Relaxed structures: BaSrTi2O6

In BaSrTi2O6, every Ba atom was replaced by Ca or Pb. Each began in the structure of BaSrTi2O6, and the atoms and the lattice relaxed within its symmetry.

PbSrTi2O6 (P4/mmm), unstable to distortion according to a learned potential, relaxed in PBEsol (VASP):
{"group": "P4/mmm", "cell": {"a": 5.527, "c": 3.911}, "sites": [["O", "2f", 0, 0.5, 0], ["O", "4k", 0.2528, 0.2528, 0.5], ["Pb", "1a", 0, 0, 0], ["Sr", "1c", 0.5, 0.5, 0], ["Ti", "2e", 0, 0.5, 0.5]]}

PbSrTi2O6 (P4/mmm), held on the lattice of BaSrTi2O6, relaxed in PBEsol (VASP):
{"group": "P4/mmm", "cell": {"a": 5.576, "c": 3.937}, "sites": [["O", "2f", 0, 0.5, 0], ["O", "4k", 0.2527, 0.2527, 0.5], ["Pb", "1a", 0, 0, 0], ["Sr", "1c", 0.5, 0.5, 0], ["Ti", "2e", 0, 0.5, 0.5]]}
